Crystal record: MgInBi (Pnma)

The starting structure is a calculated one from the Alexandria database (agm002286993).

Method
PBEsol: plane-wave DFT (our DFT code), gave the structure
HSE06: hybrid DFT (our DFT code), at the PBEsol geometry
PET-OMat-S: machine-learned potential, relaxed for itself

Computing times, on virtual CPUs of a shared Intel Xeon server
Method | k-points | One run
PBEsol (our DFT code) | 4×6×4 | 94 s on 1 CPU
r2SCAN (our DFT code) | 4×6×4 | 1.7 min on 1 CPU
v2-sregTM (VASP) | 4×6×4 | not given
HSE06 (our DFT code) | 4×6×4 | 86 s on 8 CPUs
PET-OMat-S | n/a | under 1 s on 1 CPU
One run is the wall time to compute the 12-atom cell from scratch, at fixed geometry with those k-points, plus any analysis of its bands, orbitals and charges, which differs between methods.

PBEsol: This metal's shear constants change too much with the k-mesh or smearing to give. HSE06 tends to make a metal's bands too wide and its moments too large, so a GGA is often nearer to measurement. The density of states is a broadened average over interpolated bands, and can be 20% or more from the value at the Fermi level itself.

Structure
The crystal is orthorhombic (Pnma). Its primitive cell in fractional coordinates:
a, b, c = 7.772, 5.008, 8.529 Å; α, β, γ = 90°, 90°, 90°
Mg 0.6402 0.25 0.5645
Mg 0.3598 0.75 0.4355
Mg 0.8598 0.75 0.0645
Mg 0.1402 0.25 0.9355
In 0.5102 0.25 0.1979
In 0.4898 0.75 0.8021
In 0.9898 0.75 0.6979
In 0.0102 0.25 0.3021
Bi 0.7512 0.25 0.8984
Bi 0.2488 0.75 0.1016
Bi 0.7488 0.75 0.3985
Bi 0.2512 0.25 0.6016

Stability
At 0 K, PBEsol finds no imaginary vibration at the zone centre.

Properties
Property | Method and value
Formation energy (eV/atom) | PBEsol gives −0.119, PET-OMat-S gives −0.101
Volume per atom (Å³) | PBEsol gives 27.66, PET-OMat-S gives 29.51
Bulk modulus (GPa) | PBEsol gives 37, PET-OMat-S gives 32
Density of states within 0.4 eV of E_F (states/eV per atom) | PBEsol gives 0.23, HSE06 gives 0.17
Highest phonon at Γ (cm⁻¹) | PBEsol gives 194, PET-OMat-S gives 179

It has no band gap in PBEsol. It has none in HSE06 either. With 5×8×5 k-points in place of 4×6×4, PBEsol gives a density of states within 0.4 eV of E_F of 0.26 states/eV per atom.